Relaxed structures: BaAu2Si

Films of BaAu2Si with (110) faces were cut to different thicknesses. Each has the bulk's composition, and bare surfaces. Indices refer to the conventional cell of the ordered crystal (I-42d). The in-plane lattice was held at the bulk's, and all atoms relaxed.

BaAu2Si (I41/amd), relaxed in PBEsol (VASP):
{"group": "I4_1/amd", "origin": 2, "cell": {"a": 5.274, "c": 16.209}, "sites": [["Au", "8c", 0, 0, 0], ["Ba", "4b", 0, 0.25, 0.375], ["Si", "4a", 0, 0.25, 0.875]]}

The (110) surface of BaAu2Si (I41/amd), 3.8 Å film, relaxed in r2SCAN (VASP):
8
Lattice="7.5431 0 0 -3.7715 8.1224 0 0 0 16.3669" pbc="T T F"
Au -0.535 5.268 6.964
Si -0.15 0.725 7.601
Ba 2.306 3.703 7.605
Au 4.037 6.548 8.095
Au 5.923 2.487 8.272
Si -2.036 4.786 8.766
Ba 0.42 7.764 8.762
Au 1.351 1.207 9.403

The (110) surface of BaAu2Si (I41/amd), 3.8 Å film, relaxed in PBEsol (VASP):
8
Lattice="7.4576 0 0 -3.7288 8.1054 0 0 0 16.3669" pbc="T T F"
Au -0.516 5.21 7.056
Si -0.17 0.736 7.531
Ba 2.304 3.713 7.673
Au 3.976 6.551 8.105
Au 5.841 2.499 8.262
Ba 0.439 7.766 8.694
Si -2.035 4.789 8.836
Au 1.348 1.158 9.31

The (110) surface of BaAu2Si (I41/amd), 5.6 Å film, relaxed in r2SCAN (VASP):
12
Lattice="7.5431 0 0 -3.7715 8.1224 0 0 0 18.2469" pbc="T T F"
Au -0.377 5.719 6.529
Si 5.555 4.134 7.258
Ba 2.153 4.088 7.384
Au -2.792 6.251 8.146
Au 6.298 2.159 8.373
Si 0 0.185 9.123
Ba 0 7.909 9.123
Au 1.245 2.159 9.874
Au 2.792 6.251 10.101
Ba 5.39 4.088 10.863
Si 1.988 4.134 10.988
Au 0.377 5.719 11.718

The (110) surface of BaAu2Si (I41/amd), 5.6 Å film, relaxed in PBEsol (VASP):
12
Lattice="7.4576 0 0 -3.7288 8.1054 0 0 0 18.2469" pbc="T T F"
Au -0.352 5.711 6.64
Si 5.477 4.101 7.273
Ba 2.147 4.097 7.427
Au -2.721 6.238 8.188
Au 6.195 2.14 8.413
Si 0 0.178 9.123
Ba 0 7.934 9.123
Au 1.262 2.14 9.834
Au 2.721 6.238 10.058
Ba 5.311 4.097 10.82
Si 1.981 4.101 10.974
Au 0.352 5.711 11.607

The (110) surface of BaAu2Si (I41/amd), 9.4 Å film, relaxed in r2SCAN (VASP):
20
Lattice="7.5431 0 0 -3.7715 8.1224 0 0 0 22.0069" pbc="T T F"
Ba 3.086 3.935 7.279
Si -1.246 4.581 7.355
Au -2.605 6.513 7.901
Au 6.03 2.252 8.183
Si 7.327 0.209 8.803
Au 0.526 4.783 8.931
Ba 0.007 8.067 9.373
Au 2.896 6.208 9.908
Au 0.948 2.007 9.955
Ba 5.657 4.016 11.003
Si 1.886 4.157 11.003
Au 2.824 2.007 12.052
Au 0.876 6.208 12.099
Ba 3.765 8.067 12.634
Au 3.245 4.783 13.076
Si 3.988 0.209 13.203
Au 5.285 2.252 13.824
Au -1.167 6.513 14.106
Ba 0.686 3.935 14.728
Si 5.017 4.581 14.652

The (110) surface of BaAu2Si (I41/amd), 9.4 Å film, relaxed in PBEsol (VASP):
20
Lattice="7.4576 0 0 -3.7288 8.1054 0 0 0 22.0069" pbc="T T F"
Ba 3.019 3.867 7.436
Si -1.252 4.557 7.426
Au -2.604 6.462 7.967
Au 5.98 2.238 8.238
Si 7.251 0.207 8.851
Au 0.497 4.849 8.999
Ba -0.016 8.063 9.398
Au 0.971 2.031 9.929
Au 2.87 6.209 9.96
Ba 5.593 3.992 11.003
Si 1.864 4.15 11.003
Au 0.858 6.209 12.047
Au 2.758 2.031 12.078
Ba 3.745 8.063 12.609
Au 3.232 4.849 13.008
Si 3.936 0.207 13.156
Au 5.206 2.238 13.769
Au -1.125 6.462 14.04
Ba 0.71 3.867 14.57
Si 4.981 4.557 14.581
